Trigonal In2Ga3Al2P7 from first principles

The starting structure is that of GaP (F-43m), with 2/7 of the Ga replaced by Al and 2/7 of the Ga replaced by In in one ordered arrangement.

Structure relaxed by r2SCAN in our DFT code. Relaxed separately: PBEsol (our DFT code) and the machine-learned potential PET-OMat-S.

Computing times, on virtual CPUs of a shared AMD EPYC server
Method | k-points | One run
r2SCAN (our DFT code) | 8×8×8 | 3.5 min on 1 CPU
r2SCAN (VASP) | 8×8×8 | not given
PBEsol (our DFT code) | 8×8×8 | 2.5 min on 1 CPU
r2SCAN+D3(BJ)-ATM (our DFT code) | 8×8×8 | 2.4 min on 1 CPU
TM (VASP) | 8×8×8 | not given
TPSSh (VASP) | 4×4×4 | not given
HSE06 (VASP) | 3×3×3 | not given
PET-OMat-S | n/a | under 1 s on 1 CPU
One run is the wall time to compute the 14-atom cell from scratch, at fixed geometry with those k-points, plus any analysis of its bands, orbitals and charges, which differs between methods. Semilocal runs correct the energies, forces and stresses of HSE06 (VASP) for a coarse k-mesh, and a single run's time leaves them out.

The formation energy's elemental references include orthorhombic P. The hardness isn't simulated, but is estimated as 0.151 times the shear modulus, by Teter's empirical rule. In tests on known covalent crystals, that was typically within 20% of the measured hardness, and at times 50% off. It leaves out the hardening of real samples by alloying, dopants and other defects.

The crystal is trigonal, R3m (No. 160, hexagonal axes), with a = 3.949 Å, c = 67.958 Å. Its sites are Al 3a (0, 0, 0.2833), 3a (0, 0, 0.5705); P 3a (0, 0, 0.9609), 3a (0, 0, 0.2483), 3a (0, 0, 0.5357), 3a (0, 0, 0.8231), 3a (0, 0, 0.1108), 3a (0, 0, 0.3921), 3a (0, 0, 0.6797); Ga 3a (0, 0, 0.8578), 3a (0, 0, 0.1454), 3a (0, 0, 0.7143); In 3a (0, 0, 0.9985), 3a (0, 0, 0.4296).

Property | r2SCAN | PBEsol | PET-OMat-S
Formation energy (eV/atom) | −0.516 | −0.374 | −0.400
Bulk modulus (GPa) | n/a | 79 | 72
Vickers hardness estimate (GPa) | n/a | 6.5 | 6.3
Shear modulus (GPa) | n/a | 43 | 41

At 0 K, PBEsol finds no imaginary vibration at the zone centre.